Computed properties of Ge2Sn2S3Se (R3m)

Ge2Sn2S3Se was derived from Pb2Sn2S3Se (R3m; itself made from PbS by substitution) by replacing Pb by Ge.

How was it computed?
Structure relaxed by PBEsol in our DFT code. Relaxed separately: the machine-learned potential PET-OMAD-S, r2SCAN (our DFT code) and MS-PBEl (VASP).

Computing times, on virtual CPUs of a shared AMD EPYC server
Method | k-points | One run
PBEsol (our DFT code) | 7×7×7 | 45 s on 1 CPU
r2SCAN (our DFT code) | 7×7×7 | 48 s on 1 CPU
MS-PBEl (VASP) | 7×7×7 | not given
HSE06 (our DFT code) | 4×4×4 | 64 s on 2 CPUs
PET-OMAD-S | n/a | under 1 s on 1 CPU
One run is the wall time to compute the 8-atom cell from scratch, at fixed geometry with those k-points, plus any analysis of its bands, orbitals and charges, which differs between methods. Semilocal runs correct the energies, forces and stresses of HSE06 (our DFT code) for a coarse k-mesh, and a single run's time leaves them out.

The formation energy's elemental references include the S8 molecule. MS-PBEl is a meta-GGA “made simple”, meant for molecules on metals. MS-PBEl typically makes a semiconductor's gap 0.7 eV too narrow.

What does the calculation predict?
Band gap (eV): r2SCAN gives 0.18, MS-PBEl gives 0.33
Formation energy (eV/atom): PBEsol gives −0.358, PET-OMAD-S gives −0.354, r2SCAN gives −0.288, MS-PBEl gives −0.200
Volume per atom (Å³): PBEsol gives 22.09, PET-OMAD-S gives 22.11, r2SCAN gives 24.22, MS-PBEl gives 23.52
Bulk modulus (GPa): PBEsol gives 49, PET-OMAD-S gives 44, r2SCAN gives 27
Harmonic-mean electron mass (m_e): MS-PBEl gives 0.184
Shear modulus (GPa): PBEsol gives 23, PET-OMAD-S gives 22, r2SCAN gives 16

What is known of its stability?
The polar vibrations of monochalcogenides of Ge, Sn or Pb are sensitive to the pseudopotential, the basis and, with a narrow gap or none, the k-mesh. Under one functional, two programs can differ on them by tens of cm⁻¹, and even on whether the cell is stable, so a difference between methods needn't come from the functional. At 0 K, PBEsol finds no imaginary vibration at the zone centre.

Where are the atoms?
data_Ge2Sn2S3Se
_symmetry_space_group_name_H-M 'R3m'
_symmetry_Int_Tables_number 160
_cell_length_a 3.936
_cell_length_b 3.936
_cell_length_c 39.526
_cell_angle_alpha 90
_cell_angle_beta 90
_cell_angle_gamma 120
loop_
_atom_site_label
_atom_site_fract_x
_atom_site_fract_y
_atom_site_fract_z
S1 0 0 0.8755
S2 0 0 0.1211
S3 0 0 0.3792
Se1 0 0 0.6336
Sn1 0 0 0.2482
Sn2 0 0 0.4935
Ge1 0 0 0.0036
Ge2 0 0 0.7453